Relaxed structures: W2MoN3

A uniaxial stress strained W2MoN3 along [1-100]. Positive strain is tensile. The atoms and the rest of the lattice relaxed, so that the only stress is the imposed one.

W2MoN3 (P-6m2), -1% uniaxial strain along [1-100], relaxed in PBEsol (VASP):
{"group": "Amm2", "cell": {"a": 8.623, "b": 2.853, "c": 4.883}, "sites": [["Mo", "2a", 0, 0, 0], ["N", "2b", 0.5, 0, 0.6667], ["N", "4c", 0.1731, 0, 0.6663], ["W", "4c", 0.3327, 0, 0.0004]]}

W2MoN3 (P-6m2), -2% uniaxial strain along [1-100], relaxed in PBEsol (VASP):
{"group": "Amm2", "cell": {"a": 8.652, "b": 2.857, "c": 4.834}, "sites": [["Mo", "2a", 0, 0, 0.9996], ["N", "2b", 0.5, 0, 0.6668], ["N", "4c", 0.1731, 0, 0.6658], ["W", "4c", 0.3328, 0, 0.001]]}

W2MoN3 (P-6m2), -3% uniaxial strain along [1-100], relaxed in PBEsol (VASP):
{"group": "Amm2", "cell": {"a": 8.676, "b": 2.864, "c": 4.785}, "sites": [["Mo", "2a", 0, 0, 0], ["N", "2b", 0.5, 0, 0.6666], ["N", "4c", 0.1731, 0, 0.6653], ["W", "4c", 0.3329, 0, 0.0014]]}

W2MoN3 (P-6m2), -3% uniaxial strain along [1-100], other dimensions held, relaxed in PBEsol (VASP):
{"group": "Amm2", "cell": {"a": 8.595, "b": 2.848, "c": 4.785}, "sites": [["Mo", "2a", 0, 0, 0.0001], ["N", "2b", 0.5, 0, 0.6666], ["N", "4c", 0.1721, 0, 0.6654], ["W", "4c", 0.3326, 0, 0.0012]]}
